Crystal record: YNiBi (P63/mmc)

YNiBi was built from YPdAs (P63mc) by replacing Pd by Ni, then replacing As by Bi.

How was it computed?
The geometry is from r2SCAN (our DFT code, 500 eV cutoff) under symmetry constraints. Values from the hybrid HSE06 (our DFT code) and PBEsol (our DFT code) follow a separate relaxation.

Computing times, on virtual CPUs of a shared AMD EPYC server
Method | k-points | One run
r2SCAN (our DFT code) | 10×10×5 | 28 s on 1 CPU
r2SCAN (VASP) | 10×10×5 | not given
PBEsol (our DFT code) | 10×10×5 | 24 s on 1 CPU
TPSS (VASP) | 10×10×5 | not given
mBEEF (VASP) | 10×10×5 | not given
HSE06 (our DFT code) | 8×8×4 | 48 s on 4 CPUs
PBEsol+DMFT (w2dynamics) | 12×12×6 | not given
One run is the wall time to compute the 6-atom cell from scratch, at fixed geometry with those k-points, plus any analysis of its bands, orbitals and charges, which differs between methods. DMFT's k-points and times are for primitive cells, which can have fewer atoms, and one run covers its bands and all the iterations of its loop.

A machine-learned potential finds that this structure, once disturbed, distorts and gains at least 73 meV per atom. The properties listed below are for a state with no moment on Ni. HSE06 tends to make a metal's bands too wide and its moments too large, so a GGA is often nearer to measurement. The density of states is a broadened average over interpolated bands, and can be 20% or more from the value at the Fermi level itself. A review of the runs doubts the density of states, as the k-mesh, or the interpolation on it, may be too coarse. A review of the runs doubts the density of states from HSE06 (our DFT code), as the average over energy may be far from the value at the Fermi level itself, and can even change the other way.

Where are the atoms?
data_YNiBi
_symmetry_space_group_name_H-M 'P63/mmc'
_symmetry_Int_Tables_number 194
_cell_length_a 4.419
_cell_length_b 4.419
_cell_length_c 7.888
_cell_angle_alpha 90
_cell_angle_beta 90
_cell_angle_gamma 120
loop_
_atom_site_label
_atom_site_fract_x
_atom_site_fract_y
_atom_site_fract_z
Bi1 0.3333 0.6667 0.25
Y1 0 0 0
Ni1 0.6667 0.3333 0.25

What does the calculation predict?
Method | Formation energy (eV/atom) | Volume per atom (Å³) | Bulk modulus (GPa) | Density of states at E_F (states/eV per atom)
r2SCAN | −0.591 | 22.23 | n/a | 0.36
HSE06 | −0.708 | 21.98 | 86 | 0.35
PBEsol | −0.565 | 21.50 | 87 | 0.42

It has no band gap in r2SCAN. It has none in HSE06 either. With 14×14×6 k-points in place of 10×10×5, r2SCAN gives a density of states at E_F of 0.40 states/eV per atom. Dynamical mean-field theory (PBEsol+DMFT in w2dynamics; U = 8.5 eV and J = 0.93 eV on Ni d) describes the paramagnet at 600 K. Such results depend on U and J. The paramagnet is a Fermi liquid. It has a mass enhancement of 1.1 and no large unscreened d moment.

What has been measured?
A sample of this composition has been made, with a cell that fits F-43m (Zhang et al., 2016).

What is known of its stability?
At 0 K, r2SCAN finds it unstable, with imaginary vibration at the zone centre (down to 91i cm⁻¹).